Relaxed structures: GaPbIO6

In GaPbIO6, every Pb atom was replaced by Si, Ge or Sn. Each began in the structure of GaPbIO6, and the atoms and the lattice relaxed within its symmetry.

GaPbIO6 (P312), relaxed in BLYP (VASP):
{"group": "P312", "cell": {"a": 5.297, "c": 5.537}, "sites": [["Ga", "1d", "1/3", "2/3", 0.5], ["I", "1f", "2/3", "1/3", 0.5], ["O", "6l", 0.3868, 0.0139, 0.6987], ["Pb", "1a", 0, 0, 0]]}

GaSiIO6 (P312), unstable to distortion according to a learned potential, relaxed in PBEsol (our DFT code):
{"group": "P312", "cell": {"a": 4.986, "c": 4.197}, "sites": [["Ga", "1d", "1/3", "2/3", 0.5], ["I", "1f", "2/3", "1/3", 0.5], ["O", "6l", 0.0152, 0.3165, 0.7646], ["Si", "1a", 0, 0, 0]]}

GaSiIO6 (P312), unstable to distortion according to a learned potential, relaxed in r2SCAN+rVV10 (our DFT code):
{"group": "P312", "cell": {"a": 4.972, "c": 4.182}, "sites": [["Ga", "1d", "1/3", "2/3", 0.5], ["I", "1f", "2/3", "1/3", 0.5], ["O", "6l", 0.016, 0.3163, 0.7639], ["Si", "1a", 0, 0, 0]]}

GaGeIO6 (P312), relaxed in PBEsol (our DFT code):
{"group": "P312", "cell": {"a": 5.119, "c": 4.88}, "sites": [["Ga", "1d", "1/3", "2/3", 0.5], ["Ge", "1a", 0, 0, 0], ["I", "1f", "2/3", "1/3", 0.5], ["O", "6l", 0.3728, 0.0117, 0.7196]]}

GaGeIO6 (P312), relaxed in r2SCAN+rVV10 (our DFT code):
{"group": "P312", "cell": {"a": 5.101, "c": 4.871}, "sites": [["Ga", "1d", "1/3", "2/3", 0.5], ["Ge", "1a", 0, 0, 0], ["I", "1f", "2/3", "1/3", 0.5], ["O", "6l", 0.3748, 0.0127, 0.718]]}

GaSnIO6 (P312), relaxed in PBEsol (our DFT code):
{"group": "P312", "cell": {"a": 5.161, "c": 5.229}, "sites": [["Ga", "1d", "1/3", "2/3", 0.5], ["I", "1f", "2/3", "1/3", 0.5], ["O", "6l", 0.3804, 0.0119, 0.7071], ["Sn", "1a", 0, 0, 0]]}

GaSnIO6 (P312), relaxed in BLYP (VASP):
{"group": "P312", "cell": {"a": 5.289, "c": 5.378}, "sites": [["Ga", "1d", "1/3", "2/3", 0.5], ["I", "1f", "2/3", "1/3", 0.5], ["O", "6l", 0.3821, 0.0134, 0.704], ["Sn", "1a", 0, 0, 0]]}

GaSnIO6 (P312), relaxed in r2SCAN+rVV10 (our DFT code):
{"group": "P312", "cell": {"a": 5.136, "c": 5.238}, "sites": [["Ga", "1d", "1/3", "2/3", 0.5], ["I", "1f", "2/3", "1/3", 0.5], ["O", "6l", 0.3818, 0.0129, 0.7049], ["Sn", "1a", 0, 0, 0]]}

GaGeIO6 (P312), held on the lattice of GaPbIO6, relaxed in r2SCAN (our DFT code):
{"group": "P312", "cell": {"a": 5.154, "c": 5.437}, "sites": [["Ga", "1d", "1/3", "2/3", 0.5], ["Ge", "1a", 0, 0, 0], ["I", "1f", "2/3", "1/3", 0.5], ["O", "6l", 0.377, 0.0142, 0.6981]]}

GaGeIO6 (P312), held on the lattice of GaPbIO6, relaxed in PBEsol (our DFT code):
{"group": "P312", "cell": {"a": 5.168, "c": 5.395}, "sites": [["Ga", "1d", "1/3", "2/3", 0.5], ["Ge", "1a", 0, 0, 0], ["I", "1f", "2/3", "1/3", 0.5], ["O", "6l", 0.3755, 0.0131, 0.7014]]}

GaGeIO6 (P312), held on the lattice of GaPbIO6, relaxed in r2SCAN+rVV10 (our DFT code):
{"group": "P312", "cell": {"a": 5.143, "c": 5.39}, "sites": [["Ga", "1d", "1/3", "2/3", 0.5], ["Ge", "1a", 0, 0, 0], ["I", "1f", "2/3", "1/3", 0.5], ["O", "6l", 0.3763, 0.0139, 0.6998]]}
